ScCoIr2B2 (Cccm)

ScCoIr2B2 was modelled from ScIr3B2 (P6/mmm) by replacing 33.3% of the Ir by Co in an ordered pattern.

r2SCAN: meta-GGA DFT (our DFT code), gave the structure
HSE06: hybrid DFT (our DFT code), relaxed for itself
PBEsol: plane-wave DFT (our DFT code), relaxed for itself

Computing times, on virtual CPUs of a shared AMD EPYC server
Method | k-points | One run
r2SCAN (our DFT code) | 6×6×5 | 69 s on 1 CPU
PBEsol (our DFT code) | 6×6×5 | 37 s on 1 CPU
LAK (VASP) | 6×6×5 | not given
HSE03 (our DFT code) | 6×6×5 | 1.7 min on 4 CPUs
HSE06 (our DFT code) | 6×6×5 | 1.7 min on 4 CPUs
PBEsol+DMFT (w2dynamics) | 8×8×6 | not given
One run is the wall time to compute the 12-atom cell from scratch, at fixed geometry with those k-points, plus any analysis of its bands, orbitals and charges, which differs between methods. DMFT's k-points and times are for primitive cells, which can have fewer atoms, and one run covers its bands and all the iterations of its loop.

The properties listed below are for a state with no moment on Co. HSE06 tends to make a metal's bands too wide and its moments too large, so a GGA is often nearer to measurement. The density of states is a broadened average over interpolated bands, and can be 20% or more from the value at the Fermi level itself.

The crystal is orthorhombic (Cccm). Its primitive cell in JSON:
{"lattice_angstrom": [[5.3003, 0.0676, 0.0], [-2.5916, 4.4888, 0.0], [0.0, 0.0, 6.016]], "species": ["B", "B", "B", "B", "Sc", "Sc", "Co", "Co", "Ir", "Ir", "Ir", "Ir"], "fractional": [[0.3449, 0.6724, 0.0], [0.3449, 0.6724, 0.5], [0.6551, 0.3276, 0.0], [0.6551, 0.3276, 0.5], [0.0, 0.0, 0.0], [0.0, 0.0, 0.5], [0.5, 0.0, 0.25], [0.5, 0.5, 0.75], [0.5, 0.0, 0.75], [0.5, 0.5, 0.25], [0.0, 0.5, 0.25], [0.0, 0.5, 0.75]]}

At 0 K, r2SCAN finds a vibration that is very soft or unstable.

Method | Formation energy (eV/atom) | Volume per atom (Å³) | Bulk modulus (GPa) | Density of states within 0.4 eV of E_F (states/eV per atom)
r2SCAN | −0.617 | 12.02 | n/a | 0.41
HSE06 | −0.636 | 11.91 | 266 | 0.24
PBEsol | −0.619 | 11.88 | 262 | 0.46

It has no band gap in r2SCAN, and the states at the Fermi level are mainly Co d and Ir d. It has none in HSE03 or HSE06 either. Dynamical mean-field theory (PBEsol+DMFT in w2dynamics; U = 7.3 eV and J = 0.88 eV on Co d) describes the paramagnet at 600 K. Such results depend on U and J. The paramagnet is a Fermi liquid. It has a mass enhancement of 1.2 and no large unscreened d moment.